Relaxed structures: Ga3Al2N4P

One point defect at a time was put into Ga3Al2N4P: Al-on-Ga antisite (site 1 of 3); Ga vacancy (site 3 of 3); P-on-Ga antisite (site 3 of 3). The perfect cell has 30 atoms. Its lattice was held, and the atoms relaxed.

Ga3Al2N4P (Cm), relaxed in HSE06:
{"group": "Cm", "cell": {"a": 10.856, "b": 3.283, "c": 8.045, "beta": 120.3}, "sites": [["Al", "2a", 0.2026, 0, 0.8076], ["Al", "2a", 0.4076, 0, 0.596], ["Ga", "2a", 0.1307, 0.5, 0.4508], ["Ga", "2a", 0.2729, 0.5, 0.1937], ["Ga", "2a", 0.4872, 0.5, 0.9567], ["N", "2a", 0.1091, 0.5, 0.6787], ["N", "2a", 0.1891, 0, 0.0358], ["N", "2a", 0.3164, 0.5, 0.4655], ["N", "2a", 0.3846, 0, 0.817], ["P", "2a", 0.4997, 0.5, 0.2483]]}

A neutral Al-on-Ga antisite (site 1 of 3) in Ga3Al2N4P (Cm), 30-atom cell, relaxed in HSE06:
30
Lattice="5.4278 -4.9246 -0.0432 5.4278 4.9246 -0.0432 -4.0033 0 6.9781" pbc="T T T"
Ga 5.393 -1.649 0.253
Al -0.058 0 0.334
Ga 5.393 1.649 0.253
N 5.928 -3.323 1.198
N 5.948 0 1.218
N 5.928 3.323 1.198
Al 2.449 -1.635 1.312
Al 7.885 0 1.273
Al 2.449 1.635 1.312
N 2.951 -3.278 2.205
N 2.957 0 2.209
N 2.951 3.278 2.205
Al 4.811 -3.282 2.765
Al 4.816 0 2.765
Al 4.811 3.282 2.765
N 5.287 -1.643 3.668
N -0.15 0 3.714
N 5.287 1.643 3.668
Ga 1.818 -3.287 3.807
Ga 1.809 0 3.803
Ga 1.818 3.287 3.807
P 2.435 -1.638 5.203
P 7.831 0 5.181
P 2.435 1.638 5.203
Ga 4.68 -1.636 5.569
Ga -0.775 0 5.605
Ga 4.68 1.636 5.569
N -0.484 -1.641 6.7
N 4.987 0 6.682
N -0.484 1.641 6.7

A neutral Al-on-Ga antisite (site 1 of 3) in Ga3Al2N4P (Cm), 30-atom cell, relaxed in PBEsol:
30
Lattice="5.4297 -4.9289 -0.0445 5.4297 4.9289 -0.0445 -4.0064 0 6.974" pbc="T T T"
Ga 5.395 -1.65 0.249
Ga 5.395 1.65 0.249
Al -0.058 0 0.333
N 5.929 -3.324 1.196
N 5.948 0 1.216
N 5.929 3.324 1.196
Al 2.446 -1.638 1.31
Al 7.883 0 1.27
Al 2.446 1.638 1.31
N 2.952 -3.281 2.201
N 2.957 0 2.204
N 2.952 3.281 2.201
Al 4.812 -3.283 2.765
Al 4.816 0 2.765
Al 4.812 3.283 2.765
N 5.289 -1.644 3.667
N -0.149 0 3.712
N 5.289 1.644 3.667
Ga 1.82 -3.289 3.807
Ga 1.811 0 3.803
Ga 1.82 3.289 3.807
P 2.437 -1.64 5.199
P 2.437 1.64 5.199
P -3.023 0 5.262
Ga 4.681 -1.637 5.563
Ga -0.775 0 5.599
Ga 4.681 1.637 5.563
N -0.487 -1.642 6.692
N 4.984 0 6.672
N -0.487 1.642 6.692

A neutral Al-on-Ga antisite (site 1 of 3) in Ga3Al2N4P (Cm), 30-atom cell, relaxed in r2SCAN:
30
Lattice="5.4291 -4.9285 -0.0424 5.4291 4.9285 -0.0424 -4.0032 0 6.979" pbc="T T T"
Ga 5.394 -1.65 0.247
Ga 5.394 1.65 0.247
Al -0.057 0 0.327
N 5.93 -3.327 1.195
N 5.95 0 1.216
N 5.93 3.327 1.195
Al 2.449 -1.637 1.317
Al 7.885 0 1.278
Al 2.449 1.637 1.317
N 2.953 -3.281 2.209
N 2.959 0 2.212
N 2.953 3.281 2.209
Al 4.816 -3.284 2.765
Al 4.82 0 2.764
Al 4.816 3.284 2.765
N 5.29 -1.644 3.669
N -0.147 0 3.713
N 5.29 1.644 3.669
Ga 1.823 -3.289 3.817
Ga 1.814 0 3.814
Ga 1.823 3.289 3.817
P 2.435 -1.64 5.203
P 7.837 0 5.179
P 2.435 1.64 5.203
Ga 4.676 -1.637 5.57
Ga -0.778 0 5.604
Ga 4.676 1.637 5.57
N -0.487 -1.642 6.703
N 4.987 0 6.685
N -0.487 1.642 6.703

A neutral Ga vacancy (site 3 of 3) in Ga3Al2N4P (Cm), 30-atom cell, spin-polarized, relaxed in HSE06:
29
Lattice="5.4278 -4.9246 -0.0432 5.4278 4.9246 -0.0432 -4.0033 0 6.9781" pbc="T T T"
Ga 5.433 -1.642 0.101
Ga 5.337 1.65 0.234
Ga -0.09 -0.008 0.277
N 5.859 -3.274 1.228
N 5.859 -0.009 1.228
N 5.894 3.283 1.175
Al 2.441 -1.642 1.262
Al 7.788 -0.024 1.307
Al 2.36 1.666 1.35
N 2.927 -3.289 2.142
N 2.927 0.006 2.142
N 2.852 3.283 2.268
Al 4.733 3.283 2.748
Al 4.744 -3.3 2.783
Al 4.744 0.017 2.783
N 5.204 1.653 3.65
N -0.224 -0.011 3.693
Ga 1.761 -2.873 3.796
Ga 1.761 -0.411 3.796
N 5.148 -1.642 3.927
Ga 1.755 3.283 3.941
P 2.329 -4.681 5.161
P 2.329 1.398 5.161
Ga -0.849 0.024 5.543
Ga 4.579 1.617 5.5
P 4.336 -1.642 5.625
N -0.528 -1.642 6.605
N 4.855 -0.199 6.576
N -0.572 1.84 6.619

A neutral Ga vacancy (site 3 of 3) in Ga3Al2N4P (Cm), 30-atom cell, spin-polarized, relaxed in PBEsol:
29
Lattice="5.4297 -4.9289 -0.0445 5.4297 4.9289 -0.0445 -4.0064 0 6.974" pbc="T T T"
Ga 5.451 -1.643 0.087
Ga 5.337 1.651 0.23
Ga -0.093 -0.008 0.274
N 5.86 -3.276 1.218
N 5.86 -0.01 1.218
N 5.898 3.286 1.173
Al 2.443 -1.643 1.256
Al 7.79 -0.021 1.306
Al 2.36 1.664 1.35
N 2.926 -3.289 2.143
N 2.926 0.003 2.143
N 2.852 3.286 2.265
Al 4.733 3.286 2.745
Al 4.746 -3.297 2.782
Al 4.746 0.011 2.782
N 5.212 1.652 3.646
N -0.218 -0.009 3.69
Ga 1.767 -2.872 3.803
Ga 1.767 -0.414 3.803
N 5.137 -1.643 3.918
Ga 1.75 3.286 3.938
P 2.329 -4.688 5.155
P 2.329 1.402 5.155
Ga -0.849 0.023 5.54
Ga 4.581 1.62 5.495
P 4.312 -1.643 5.629
N -0.513 -1.643 6.596
N 4.847 -0.195 6.573
N -0.582 1.838 6.618

A neutral Ga vacancy (site 3 of 3) in Ga3Al2N4P (Cm), 30-atom cell, spin-polarized, relaxed in r2SCAN:
29
Lattice="5.4291 -4.9285 -0.0424 5.4291 4.9285 -0.0424 -4.0032 0 6.979" pbc="T T T"
Ga 5.441 -1.643 0.096
Ga 5.342 1.65 0.228
Ga -0.087 -0.007 0.27
N 5.863 -3.279 1.226
N 5.863 -0.007 1.226
N 5.897 3.286 1.172
Al 2.443 -1.643 1.265
Al 7.79 -0.021 1.316
Al 2.36 1.664 1.359
N 2.929 -3.289 2.148
N 2.929 0.004 2.148
N 2.855 3.286 2.268
Al 4.736 3.286 2.745
Al 4.749 -3.301 2.781
Al 4.749 0.015 2.781
N 5.207 1.655 3.649
N -0.222 -0.012 3.691
Ga 1.765 -2.871 3.808
Ga 1.765 -0.415 3.808
N 5.151 -1.643 3.908
Ga 1.755 3.286 3.943
P 2.327 -4.689 5.158
P 2.327 1.403 5.158
Ga -0.856 0.02 5.541
Ga 4.574 1.623 5.499
P 4.33 -1.643 5.641
N -0.526 -1.643 6.608
N 4.853 -0.192 6.587
N -0.576 1.835 6.63

A neutral P-on-Ga antisite (site 3 of 3) in Ga3Al2N4P (Cm), 30-atom cell, relaxed in HSE06:
30
Lattice="5.4278 -4.9246 -0.0432 5.4278 4.9246 -0.0432 -4.0033 0 6.9781" pbc="T T T"
Ga 5.396 1.683 0.235
Ga 5.433 -1.642 0.293
Ga -0.031 -0.041 0.278
N 5.931 -3.357 1.152
N 5.931 0.074 1.152
N 5.951 3.283 1.23
Al 2.48 -1.642 1.332
Al 7.824 -0.001 1.342
Al 2.397 1.643 1.385
N 2.935 -3.298 2.214
N 2.935 0.015 2.214
N 2.935 3.283 2.239
Al 4.811 -3.308 2.696
Al 4.811 0.025 2.696
Al 4.801 3.283 2.78
N 5.253 -1.642 3.241
N -0.108 -0.019 3.741
N 5.319 1.66 3.698
Ga 1.866 -3.242 3.85
Ga 1.866 -0.041 3.85
Ga 1.657 3.283 3.762
P 7.805 -0.039 5.133
P 2.377 1.68 5.176
P 2.687 -1.642 5.29
Ga -0.8 0.005 5.595
Ga 4.627 1.637 5.552
P 4.847 -1.642 5.797
N -0.445 -1.642 6.694
N 4.862 -0.094 6.74
N -0.565 1.736 6.784

A neutral P-on-Ga antisite (site 3 of 3) in Ga3Al2N4P (Cm), 30-atom cell, relaxed in PBEsol:
30
Lattice="5.4297 -4.9289 -0.0445 5.4297 4.9289 -0.0445 -4.0064 0 6.974" pbc="T T T"
Ga 5.391 1.677 0.231
Ga 5.439 -1.643 0.271
Ga -0.038 -0.034 0.276
N 5.926 -3.347 1.162
N 5.926 0.061 1.162
N 5.949 3.286 1.224
Al 2.476 -1.643 1.327
Al 7.826 0.005 1.329
Al 2.396 1.638 1.374
N 2.934 -3.297 2.215
N 2.934 0.011 2.215
N 2.938 3.286 2.22
Al 4.805 -3.314 2.708
Al 4.805 0.028 2.708
Al 4.802 3.286 2.776
N 5.242 -1.643 3.312
N -0.112 -0.02 3.741
N 5.317 1.663 3.696
Ga 1.679 3.286 3.753
Ga 1.864 -3.24 3.853
Ga 1.864 -0.046 3.853
P 7.804 -0.039 5.128
P 2.375 1.682 5.172
P 2.705 -1.643 5.281
Ga -0.806 0.003 5.595
Ga 4.624 1.64 5.55
P 4.885 -1.643 5.75
N -0.445 -1.643 6.684
N 4.861 -0.059 6.717
N -0.568 1.702 6.761

A neutral P-on-Ga antisite (site 3 of 3) in Ga3Al2N4P (Cm), 30-atom cell, relaxed in r2SCAN:
30
Lattice="5.4291 -4.9285 -0.0424 5.4291 4.9285 -0.0424 -4.0032 0 6.979" pbc="T T T"
Ga 5.398 1.68 0.227
Ga 5.434 -1.643 0.283
Ga -0.031 -0.038 0.27
N 5.932 -3.357 1.154
N 5.932 0.072 1.154
N 5.951 3.286 1.225
Al 2.476 -1.643 1.336
Al 7.826 0.003 1.346
Al 2.397 1.64 1.389
N 2.937 -3.298 2.221
N 2.937 0.012 2.221
N 2.939 3.286 2.235
Al 4.814 -3.31 2.699
Al 4.814 0.024 2.699
Al 4.806 3.286 2.777
N 5.263 -1.643 3.256
N -0.108 -0.019 3.74
N 5.321 1.662 3.697
Ga 1.671 3.286 3.768
Ga 1.869 -3.244 3.86
Ga 1.869 -0.042 3.86
P 7.808 -0.038 5.133
P 2.379 1.681 5.176
P 2.681 -1.643 5.289
Ga -0.805 0.001 5.595
Ga 4.624 1.642 5.553
P 4.848 -1.643 5.794
N -0.448 -1.643 6.697
N 4.862 -0.076 6.743
N -0.567 1.719 6.785
